Relaxed structures: Fe4CoGa5

In Fe4CoGa5, every Co atom was replaced by Mn or Ni. Each began in the structure of Fe4CoGa5, and the atoms and the lattice relaxed within its symmetry.

Fe4CoGa5 (P4/mmm), spin-polarized, relaxed in PBEsol (GPAW):
{"group": "P4/mmm", "cell": {"a": 2.867, "c": 14.332}, "sites": [["Co", "1a", 0, 0, 0], ["Fe", "2g", 0, 0, 0.1997], ["Fe", "2g", 0, 0, 0.3999], ["Ga", "1d", 0.5, 0.5, 0.5], ["Ga", "2h", 0.5, 0.5, 0.0998], ["Ga", "2h", 0.5, 0.5, 0.2994]]}
